Relaxed structures: NbCo2Al

One point defect at a time was put into NbCo2Al: Al vacancy; Nb vacancy; Co-on-Nb antisite. The perfect cell has 32 atoms. Its lattice was held, and the atoms relaxed.

A neutral Al vacancy in NbCo2Al (P4/mmm), 32-atom cell, relaxed in PBEsol (VASP):
{"group": "I4/mmm", "cell": {"a": 7.824, "c": 12.989}, "sites": [["Al", "2b", 0, 0, 0.5], ["Al", "4c", 0, 0.5, 0], ["Al", "8h", 0.2462, 0.2462, 0], ["Co", "16n", 0, 0.2453, 0.1136], ["Co", "16n", 0, 0.2497, 0.3873], ["Nb", "4d", 0, 0.5, 0.25], ["Nb", "4e", 0, 0, 0.251], ["Nb", "8f", 0.25, 0.25, 0.25]]}

A neutral Nb vacancy in NbCo2Al (P4/mmm), 32-atom cell, relaxed in PBEsol (VASP):
{"group": "I4/mmm", "cell": {"a": 7.824, "c": 12.989}, "sites": [["Al", "4d", 0, 0.5, 0.25], ["Al", "4e", 0, 0, 0.2572], ["Al", "8f", 0.25, 0.25, 0.25], ["Co", "16n", 0, 0.2468, 0.1395], ["Co", "16n", 0, 0.2506, 0.3728], ["Nb", "2b", 0, 0, 0.5], ["Nb", "4c", 0, 0.5, 0], ["Nb", "8h", 0.2199, 0.2199, 0]]}

A neutral Co-on-Nb antisite in NbCo2Al (P4/mmm), 32-atom cell, relaxed in PBEsol (VASP):
{"group": "I4/mmm", "cell": {"a": 7.824, "c": 12.989}, "sites": [["Al", "4d", 0, 0.5, 0.25], ["Al", "4e", 0, 0, 0.256], ["Al", "8f", 0.25, 0.25, 0.25], ["Co", "2a", 0, 0, 0], ["Co", "16n", 0, 0.2425, 0.137], ["Co", "16n", 0, 0.2499, 0.3682], ["Nb", "2b", 0, 0, 0.5], ["Nb", "4c", 0, 0.5, 0], ["Nb", "8h", 0.2327, 0.2327, 0]]}
